Tetragonal ScHfZr2 from first principles

The starting structure is a calculated one from the Alexandria database (agm001224362).

The geometry is from r2SCAN (our DFT code, 500 eV cutoff) under symmetry constraints. Values from the hybrid HSE06 (our DFT code) follow a separate relaxation.

Computing times, on virtual CPUs of a shared AMD EPYC server
Method | k-points | One run
r2SCAN (our DFT code) | 9×9×9 | 39 s on 1 CPU
r2SCAN (VASP) | 9×9×9 | not given
MS-PBEl (VASP) | 9×9×9 | not given
r2SCAN+SOC (our DFT code) | 9×9×9 | 91 s on 1 CPU
HSE06 (our DFT code) | 7×7×7 | 31 s on 4 CPUs
One run is the wall time to compute the 4-atom cell from scratch, at fixed geometry with those k-points, plus any analysis of its bands, orbitals and charges, which differs between methods.

The plasma energy is the unscreened one, from the bands' slopes on the Fermi surface, which was sampled on a fine grid of its own, and not on the k-mesh. It is not the plasmon's energy, which is shifted by transitions between bands. Among metals that have been measured, Drude fits to optical data mostly come within 10% of such values for simple and noble metals. They are up to about 40% lower for transition metals and their compounds, and lower still for strongly correlated ones. The mean over directions is a root mean square. Spin-orbit coupling can matter with Hf: in tests on metals with 5d elements, it lowered the plasma energy by 5% typically and 17% at most. The product ρλ of resistivity and mean free path follows from the Fermi surface alone, which was sampled on a fine grid of its own, and not on the k-mesh. It assumes one mean free path λ for all electrons, and gives neither ρ nor λ by itself. The smaller it is, the less resistivity a thin film's or wire's surfaces add. As a guide to real films it is rough: among metals that have been measured, fits to resistivity against thickness match it for some, and are larger for most, at times tenfold. The mean over directions is a harmonic one. Spin-orbit coupling can matter with Hf: in tests on W and Pt, it raised ρλ by 10 to 25%. HSE06 tends to make a metal's bands too wide and its moments too large, so a GGA is often nearer to measurement.

The crystal is tetragonal (P4/mmm). Its primitive cell in fractional coordinates:
a, b, c = 4.533, 4.533, 4.511 Å; α, β, γ = 90°, 90°, 90°
Sc 0 0 0
Zr 0 0.5 0.5
Zr 0.5 0 0.5
Hf 0.5 0.5 0

At 0 K, PBEsol in our DFT code finds no imaginary vibration in a supercell of 108 atoms, though HSE06 finds it unstable, with imaginary vibration at the zone centre (down to 73i cm⁻¹). In r2SCAN it is unstable against its elements.

Property | r2SCAN | HSE06
Formation energy (eV/atom) | 0.061 | 0.090
Volume per atom (Å³) | 23.17 | 23.44
Drude plasma energy (mean over directions), in eV | 4.61 | n/a
Resistivity times mean free path, ρλ (mean over directions), in 10⁻¹⁶ Ω m² | 8.67 | n/a

It has no band gap in r2SCAN, and the states at the Fermi level are mainly Zr d and Hf d. It has none in HSE06 either.